Relaxed structures: TiSnPtTe6

In TiSnPtTe6, every Ti atom was replaced by V, Zr, Mo or Hf. Each began in the structure of TiSnPtTe6, and the atoms and the lattice relaxed within its symmetry.

TiSnPtTe6 (Cm), relaxed in r2SCAN (VASP):
{"group": "Cm", "cell": {"a": 15.71, "b": 4.003, "c": 9.318, "beta": 108.47}, "sites": [["Pt", "2a", 0.3267, 0, 0.6472], ["Sn", "2a", 0.499, 0.5, 0.0053], ["Te", "2a", 0.0068, 0.5, 0.7804], ["Te", "2a", 0.1424, 0, 0.5346], ["Te", "2a", 0.1915, 0, 0.1486], ["Te", "2a", 0.3057, 0.5, 0.8288], ["Te", "2a", 0.361, 0.5, 0.4701], ["Te", "2a", 0.4841, 0, 0.2209], ["Ti", "2a", 0.1828, 0.5, 0.364]]}

TiSnPtTe6 (Cm), relaxed in PBEsol (VASP) (doubtful: it relaxed to a cell whose proportions differ from the given one's by over 8%):
{"group": "Cm", "cell": {"a": 14.448, "b": 3.979, "c": 8.848, "beta": 104.06}, "sites": [["Pt", "2a", 0.1775, 0.5, 0.3624], ["Sn", "2a", 0.0044, 0, 0.9959], ["Te", "2a", 0.0185, 0.5, 0.7611], ["Te", "2a", 0.1234, 0, 0.541], ["Te", "2a", 0.2082, 0, 0.1718], ["Te", "2a", 0.3001, 0.5, 0.8529], ["Te", "2a", 0.3686, 0.5, 0.461], ["Te", "2a", 0.4888, 0, 0.2271], ["Ti", "2a", 0.3105, 0, 0.6268]]}

VSnPtTe6 (Cm), spin-polarized, relaxed in PBEsol (VASP):
{"group": "Cm", "cell": {"a": 13.237, "b": 3.884, "c": 9.359, "beta": 96.1}, "sites": [["Pt", "2a", 0.1717, 0.5, 0.3322], ["Sn", "2a", 0.0016, 0, 0.9961], ["Te", "2a", 0.0238, 0.5, 0.7537], ["Te", "2a", 0.141, 0, 0.5235], ["Te", "2a", 0.214, 0, 0.1523], ["Te", "2a", 0.2873, 0.5, 0.8619], ["Te", "2a", 0.358, 0.5, 0.4784], ["Te", "2a", 0.4747, 0, 0.2259], ["V", "2a", 0.3279, 0, 0.676]]}

ZrSnPtTe6 (Cm), relaxed in PBEsol (VASP):
{"group": "Cm", "cell": {"a": 14.836, "b": 4.037, "c": 8.784, "beta": 104.41}, "sites": [["Pt", "2a", 0.1765, 0.5, 0.3651], ["Sn", "2a", 0.0074, 0, 0.9951], ["Te", "2a", 0.0205, 0.5, 0.7605], ["Te", "2a", 0.1175, 0, 0.5388], ["Te", "2a", 0.2058, 0, 0.1748], ["Te", "2a", 0.3044, 0.5, 0.8701], ["Te", "2a", 0.3657, 0.5, 0.4434], ["Te", "2a", 0.4929, 0, 0.2249], ["Zr", "2a", 0.3093, 0, 0.6272]]}

MoSnPtTe6 (Cm), unstable to distortion according to a learned potential, relaxed in PBEsol (VASP):
{"group": "Cm", "cell": {"a": 13.262, "b": 3.832, "c": 9.483, "beta": 95.08}, "sites": [["Mo", "2a", 0.3305, 0, 0.6731], ["Pt", "2a", 0.17, 0.5, 0.3329], ["Sn", "2a", 0.0021, 0, 0.002], ["Te", "2a", 0.024, 0.5, 0.7508], ["Te", "2a", 0.1418, 0, 0.5278], ["Te", "2a", 0.2114, 0, 0.1502], ["Te", "2a", 0.2886, 0.5, 0.8637], ["Te", "2a", 0.3565, 0.5, 0.4691], ["Te", "2a", 0.475, 0, 0.2303]]}

HfSnPtTe6 (Cm), relaxed in PBEsol (VASP):
{"group": "Cm", "cell": {"a": 14.86, "b": 4.027, "c": 8.833, "beta": 104.51}, "sites": [["Hf", "2a", 0.3109, 0, 0.6302], ["Pt", "2a", 0.1758, 0.5, 0.3625], ["Sn", "2a", 0.0072, 0, 0.9954], ["Te", "2a", 0.0195, 0.5, 0.7621], ["Te", "2a", 0.1201, 0, 0.5376], ["Te", "2a", 0.2049, 0, 0.1734], ["Te", "2a", 0.3043, 0.5, 0.8671], ["Te", "2a", 0.3649, 0.5, 0.447], ["Te", "2a", 0.4924, 0, 0.2246]]}

ZrSnPtTe6 (Cm), held on the lattice of TiSnPtTe6, relaxed in r2SCAN (VASP):
{"group": "Cm", "cell": {"a": 15.708, "b": 4.003, "c": 9.314, "beta": 108.44}, "sites": [["Pt", "2a", 0.3268, 0, 0.6443], ["Sn", "2a", 0.4968, 0.5, 0.0054], ["Te", "2a", 0.0067, 0.5, 0.7832], ["Te", "2a", 0.1407, 0, 0.5485], ["Te", "2a", 0.1906, 0, 0.1351], ["Te", "2a", 0.3052, 0.5, 0.8261], ["Te", "2a", 0.3706, 0.5, 0.474], ["Te", "2a", 0.4779, 0, 0.2176], ["Zr", "2a", 0.1847, 0.5, 0.3659]]}

ZrSnPtTe6 (Cm), held on the lattice of TiSnPtTe6, relaxed in PBEsol (VASP):
{"group": "Cm", "cell": {"a": 14.458, "b": 3.978, "c": 8.85, "beta": 104.1}, "sites": [["Pt", "2a", 0.1764, 0.5, 0.3655], ["Sn", "2a", 0.0072, 0, 0.995], ["Te", "2a", 0.0241, 0.5, 0.7626], ["Te", "2a", 0.1145, 0, 0.5388], ["Te", "2a", 0.2087, 0, 0.1758], ["Te", "2a", 0.3003, 0.5, 0.868], ["Te", "2a", 0.3698, 0.5, 0.4449], ["Te", "2a", 0.4891, 0, 0.2222], ["Zr", "2a", 0.3101, 0, 0.6272]]}
